Relaxed structures: Y2Si2O7

In Y2Si2O7, one Si atom in 8 (site 2 of 2) was replaced by Cr, Se or Nb. All runs used one cell of 44 atoms, in which the atoms and the lattice relaxed.

Cr substituting for Si (site 2 of 2) in Y2Si2O7 (P21/m), 1 in 8, spin-polarized, relaxed in HSE06:
44
Lattice="2.6793 0 6.9515 0 8.054 0 -10.1808 0 0.0363" pbc="T T T"
O -1.173 4.711 0.235
O -1.173 7.37 0.235
O -6.229 4.613 0.253
O -6.229 7.468 0.253
Cr -6.935 6.04 0.9
Si -1.772 6.04 0.922
O -3.337 6.04 1.268
O -8.594 6.04 1.359
Y -4.512 4.099 1.77
Y 0.527 4.067 1.762
Y -4.512 7.982 1.77
Y 0.527 8.014 1.762
O -5.51 2.013 2.217
O -0.433 2.013 2.187
O -0.895 6.04 2.348
O -5.835 6.04 2.359
O -7.782 0.655 2.862
O -2.672 0.652 2.85
O -7.782 3.372 2.862
O -2.672 3.375 2.85
Si -6.917 2.013 2.997
Si -1.825 2.013 2.986
Si -5.649 6.04 4.014
Si -0.599 6.04 3.99
O 0.26 4.68 4.12
O 0.26 7.401 4.12
O -4.799 4.677 4.176
O -4.799 7.404 4.176
O -1.557 2.013 4.637
O -6.665 2.013 4.655
O -7.065 6.04 4.786
O -1.988 6.04 4.804
Y -8.068 0.059 5.231
Y -2.952 0.084 5.195
Y -2.952 3.943 5.195
Y -8.068 3.968 5.231
O -4.169 2.013 5.669
O 0.936 2.013 5.654
Si -0.621 2.013 6.044
Si -5.73 2.013 6.055
O -1.209 0.684 6.731
O -1.209 3.343 6.731
O -6.326 0.686 6.754
O -6.326 3.341 6.754

Cr substituting for Si (site 2 of 2) in Y2Si2O7 (P21/m), 1 in 8, spin-polarized, relaxed in PBEsol:
44
Lattice="2.6528 0 6.9153 0 8.0243 0 -10.144 0 0.0607" pbc="T T T"
O -1.177 4.679 0.222
O -1.177 7.357 0.222
O -6.22 4.577 0.258
O -6.22 7.46 0.258
Cr -6.931 6.018 0.891
Si -1.787 6.018 0.903
O -3.358 6.018 1.262
O -8.585 6.018 1.373
Y -4.524 4.092 1.781
Y 0.501 4.061 1.761
Y -4.524 7.944 1.781
Y 0.501 7.975 1.761
O -5.481 2.006 2.204
O -0.422 2.006 2.162
O -0.9 6.018 2.337
O -5.822 6.018 2.351
O -2.668 0.63 2.835
O -2.668 3.382 2.835
O -7.761 0.635 2.862
O -7.761 3.377 2.862
Si -6.897 2.006 2.987
Si -1.824 2.006 2.962
Si -5.645 6.018 4.019
Si -0.608 6.018 3.99
O 0.247 4.643 4.114
O 0.247 7.394 4.114
O -4.797 4.641 4.174
O -4.797 7.395 4.174
O -1.557 2.006 4.623
O -6.645 2.006 4.655
O -7.071 6.018 4.792
O -2.009 6.018 4.804
Y -8.028 0.068 5.222
Y -2.932 0.09 5.175
Y -8.028 3.944 5.222
Y -2.932 3.922 5.175
O 0.949 2.006 5.637
O -4.136 2.006 5.664
Si -0.614 2.006 6.037
Si -5.703 2.006 6.062
O -1.213 0.666 6.719
O -1.213 3.346 6.719
O -6.308 0.668 6.755
O -6.308 3.344 6.755

Cr substituting for Si (site 2 of 2) in Y2Si2O7 (P21/m), 1 in 8, spin-polarized, relaxed in r2SCAN:
44
Lattice="2.6658 0 6.9421 0 8.0642 0 -10.16 0 0.048" pbc="T T T"
O -1.183 4.716 0.232
O -1.183 7.381 0.232
O -6.229 4.606 0.253
O -6.229 7.49 0.253
Cr -6.937 6.048 0.891
Si -1.783 6.048 0.918
O -3.349 6.048 1.267
O -8.598 6.048 1.368
Y -4.519 4.105 1.778
Y 0.513 4.073 1.764
Y -4.519 7.991 1.778
Y 0.513 8.023 1.764
O -5.493 2.016 2.216
O -0.426 2.016 2.177
O -5.842 6.048 2.365
O -0.912 6.048 2.351
O -2.66 0.649 2.843
O -2.66 3.383 2.843
O -7.761 0.652 2.865
O -7.761 3.38 2.865
Si -6.9 2.016 3
Si -1.818 2.016 2.979
Si -5.65 6.048 4.02
Si -0.609 6.048 3.992
O 0.244 4.681 4.124
O 0.244 7.415 4.124
O -4.804 4.679 4.182
O -4.804 7.417 4.182
O -1.54 2.016 4.63
O -6.64 2.016 4.658
O -7.065 6.048 4.799
O -2 6.048 4.808
Y -8.044 0.061 5.234
Y -2.937 0.086 5.188
Y -2.937 3.946 5.188
Y -8.044 3.971 5.234
O -4.149 2.016 5.672
O 0.945 2.016 5.655
Si -0.614 2.016 6.045
Si -5.711 2.016 6.063
O -1.203 0.684 6.73
O -1.203 3.348 6.73
O -6.307 0.685 6.76
O -6.307 3.347 6.76

Se substituting for Si (site 2 of 2) in Y2Si2O7 (P21/m), 1 in 8, relaxed in HSE06:
44
Lattice="2.638 0 7.0165 0 8.0312 0 -10.0564 0 0.0491" pbc="T T T"
O -6.236 4.713 0.199
O -6.236 7.334 0.199
O -1.101 4.694 0.266
O -1.101 7.352 0.266
Si -1.702 6.023 0.945
O -3.259 6.023 1.286
O -8.304 6.023 1.394
Y 0.564 4.036 1.833
Y -4.548 4.173 1.816
Y -4.548 7.874 1.816
Y 0.564 8.011 1.833
O -0.415 2.008 2.224
O -5.435 2.008 2.281
O -5.68 6.023 2.421
O -0.796 6.023 2.369
O -2.653 0.639 2.885
O -2.653 3.376 2.885
O -7.675 0.658 2.977
Si -1.817 2.008 3.016
O -7.675 3.357 2.977
Si -6.803 2.008 3.112
Si -5.594 6.023 4.032
Si -0.582 6.023 4.03
O 0.253 4.654 4.186
O 0.253 7.393 4.186
O -4.774 4.637 4.297
O -4.774 7.41 4.297
O -1.52 2.008 4.676
O -6.562 2.008 4.778
O -7.019 6.023 4.833
O -1.99 6.023 4.803
Y -2.895 0.102 5.19
Y -2.895 3.913 5.19
Y -7.953 0.055 5.326
Y -7.953 3.961 5.326
O -4.073 2.008 5.77
O 0.91 2.008 5.787
Si -0.656 2.008 6.147
Si -5.623 2.008 6.174
O -1.275 0.674 6.808
O -1.275 3.342 6.808
O -6.202 0.678 6.888
O -6.202 3.337 6.888
Se -4.662 6.023 7.039

Se substituting for Si (site 2 of 2) in Y2Si2O7 (P21/m), 1 in 8, relaxed in PBEsol:
44
Lattice="2.6112 0 6.9816 0 8.0017 0 -10.0175 0 0.0726" pbc="T T T"
O -6.207 4.675 0.203
O -6.207 7.327 0.203
O -1.11 4.662 0.256
O -1.11 7.341 0.256
Si -1.72 6.001 0.93
O -3.283 6.001 1.286
O -8.301 6.001 1.416
Y 0.541 4.033 1.828
Y -4.554 4.16 1.823
Y -4.554 7.843 1.823
Y 0.541 7.969 1.828
O -0.404 2 2.195
O -5.394 2 2.277
O -5.695 6.001 2.415
O -0.802 6.001 2.359
O -2.649 0.618 2.866
O -2.649 3.383 2.866
O -7.645 0.637 2.974
Si -1.815 2 2.991
O -7.645 3.364 2.974
Si -6.777 2 3.103
Si -5.595 6.001 4.034
Si -0.591 6.001 4.03
O 0.239 4.617 4.18
O 0.239 7.386 4.18
O -4.774 4.602 4.297
O -4.774 7.4 4.297
O -1.515 2 4.658
O -6.545 2 4.779
O -2.011 6.001 4.801
O -7.021 6.001 4.85
Y -2.876 0.106 5.17
Y -2.876 3.895 5.17
Y -7.915 0.065 5.32
Y -7.915 3.935 5.32
O -4.04 2 5.756
O 0.924 2 5.771
Si -0.649 2 6.14
Si -5.594 2 6.178
O -1.278 0.657 6.796
O -1.278 3.344 6.796
O -6.183 0.66 6.887
O -6.183 3.341 6.887
Se -4.677 6.001 7.002

Se substituting for Si (site 2 of 2) in Y2Si2O7 (P21/m), 1 in 8, relaxed in r2SCAN:
44
Lattice="2.6265 0 7.0118 0 8.0419 0 -10.031 0 0.0561" pbc="T T T"
O -6.222 4.712 0.202
O -6.222 7.351 0.202
O -1.108 4.7 0.264
O -1.108 7.363 0.264
Si -1.711 6.031 0.941
O -3.27 6.031 1.282
O -8.296 6.031 1.413
Y 0.552 4.044 1.835
Y -4.55 4.177 1.819
Y -4.55 7.886 1.819
Y 0.552 8.019 1.835
O -0.405 2.01 2.217
O -5.406 2.01 2.282
O -5.692 6.031 2.422
O -0.812 6.031 2.372
O -2.639 0.636 2.877
O -2.639 3.385 2.877
O -7.644 0.655 2.974
Si -1.808 2.01 3.011
O -7.644 3.366 2.974
Si -6.778 2.01 3.113
Si -5.596 6.031 4.033
Si -0.591 6.031 4.033
O 0.237 4.655 4.192
O 0.237 7.407 4.192
O -4.778 4.64 4.302
O -4.778 7.423 4.302
O -1.504 2.01 4.671
O -6.533 2.01 4.778
O -7.019 6.031 4.839
O -2.002 6.031 4.807
Y -2.88 0.102 5.187
Y -2.88 3.919 5.187
Y -7.925 0.057 5.327
Y -7.925 3.963 5.327
O -4.051 2.01 5.775
O 0.921 2.01 5.788
Si -0.646 2.01 6.149
Si -5.602 2.01 6.181
O -1.265 0.673 6.809
O -1.265 3.348 6.809
O -6.182 0.678 6.893
O -6.182 3.343 6.893
Se -4.666 6.031 7.037

Nb substituting for Si (site 2 of 2) in Y2Si2O7 (P21/m), 1 in 8, spin-polarized, relaxed in HSE06:
44
Lattice="2.7231 0 6.9235 0 8.0424 0 -10.3295 0 0.0283" pbc="T T T"
O -1.197 4.702 0.218
O -1.197 7.362 0.218
O -6.296 4.42 0.341
O -6.296 7.643 0.341
Nb -7.089 6.032 0.84
Si -1.805 6.032 0.905
O -8.91 6.032 1.221
O -3.372 6.032 1.229
Y 0.47 4.046 1.748
Y 0.47 8.018 1.748
Y -4.524 4.072 1.787
Y -4.524 7.991 1.787
O -5.599 2.011 2.221
O -0.47 2.011 2.181
O -5.779 6.032 2.346
O -0.967 6.032 2.353
O -7.923 0.655 2.805
O -7.923 3.366 2.805
O -2.692 0.649 2.861
Si -7.04 2.011 2.94
O -2.692 3.372 2.861
Si -1.852 2.011 2.997
Si -5.663 6.032 4.016
Si -0.611 6.032 3.981
O 0.273 4.681 4.084
O 0.273 7.383 4.084
O -4.828 4.663 4.198
O -4.828 7.4 4.198
O -6.793 2.011 4.607
O -1.576 2.011 4.642
O -7.126 6.032 4.708
O -1.98 6.032 4.833
Y -8.184 0.055 5.173
Y -2.983 0.094 5.219
Y -2.983 3.927 5.219
Y -8.184 3.966 5.173
O -4.266 2.011 5.605
O 0.955 2.011 5.598
Si -5.829 2.011 5.994
Si -0.595 2.011 6.021
O -6.432 0.684 6.701
O -1.17 0.681 6.715
O -6.432 3.337 6.701
O -1.17 3.34 6.715

Nb substituting for Si (site 2 of 2) in Y2Si2O7 (P21/m), 1 in 8, spin-polarized, relaxed in PBEsol:
44
Lattice="2.699 0 6.8925 0 8.0044 0 -10.2939 0 0.0501" pbc="T T T"
O -1.203 4.664 0.205
O -1.203 7.342 0.205
O -6.292 4.375 0.359
O -6.292 7.631 0.359
Nb -7.076 6.003 0.827
Si -1.819 6.003 0.888
O -8.893 6.003 1.21
O -3.393 6.003 1.229
Y 0.45 4.033 1.745
Y 0.45 7.974 1.745
Y -4.53 4.058 1.803
Y -4.53 7.949 1.803
O -5.568 2.001 2.212
O -0.46 2.001 2.159
O -5.787 6.003 2.344
O -0.962 6.003 2.339
O -7.904 0.635 2.803
O -7.904 3.367 2.803
O -2.684 0.624 2.851
Si -7.02 2.001 2.929
O -2.684 3.378 2.851
Si -1.849 2.001 2.981
Si -5.657 6.003 4.031
Si -0.613 6.003 3.978
O 0.269 4.639 4.074
O 0.269 7.367 4.074
O -4.83 4.613 4.181
O -4.83 7.393 4.181
O -6.774 2.001 4.606
O -1.578 2.001 4.635
O -7.13 6.003 4.722
O -1.992 6.003 4.83
Y -8.146 0.063 5.166
Y -2.97 0.089 5.21
Y -8.146 3.939 5.166
Y -2.97 3.913 5.21
O -4.232 2.001 5.598
O 0.966 2.001 5.585
Si -5.801 2.001 6
Si -0.591 2.001 6.019
O -6.413 0.665 6.702
O -1.176 0.661 6.708
O -6.413 3.337 6.702
O -1.176 3.341 6.708

Nb substituting for Si (site 2 of 2) in Y2Si2O7 (P21/m), 1 in 8, spin-polarized, relaxed in r2SCAN:
44
Lattice="2.713 0 6.9173 0 8.0465 0 -10.314 0 0.0372" pbc="T T T"
O -1.207 4.702 0.216
O -1.207 7.367 0.216
O -6.3 4.405 0.352
O -6.3 7.665 0.352
Nb -7.091 6.035 0.824
Si -1.815 6.035 0.901
O -8.914 6.035 1.217
O -3.384 6.035 1.228
Y 0.459 4.046 1.75
Y 0.459 8.024 1.75
Y -4.527 4.074 1.796
Y -4.527 7.996 1.796
O -5.583 2.012 2.22
O -0.463 2.012 2.175
O -5.793 6.035 2.349
O -0.98 6.035 2.355
O -7.907 0.652 2.806
O -7.907 3.371 2.806
O -2.679 0.644 2.857
Si -7.026 2.012 2.942
O -2.679 3.379 2.857
Si -1.845 2.012 2.996
Si -5.666 6.035 4.02
Si -0.618 6.035 3.982
O 0.262 4.679 4.087
O 0.262 7.391 4.087
O -4.836 4.658 4.196
O -4.836 7.412 4.196
O -6.772 2.012 4.608
O -1.562 2.012 4.639
O -7.129 6.035 4.718
O -1.987 6.035 4.837
Y -8.166 0.056 5.176
Y -2.974 0.09 5.22
Y -2.974 3.933 5.22
Y -8.166 3.968 5.176
O -4.249 2.012 5.605
O 0.964 2.012 5.599
Si -5.812 2.012 6
Si -0.588 2.012 6.024
O -6.415 0.682 6.707
O -1.163 0.679 6.717
O -6.415 3.341 6.707
O -1.163 3.344 6.717
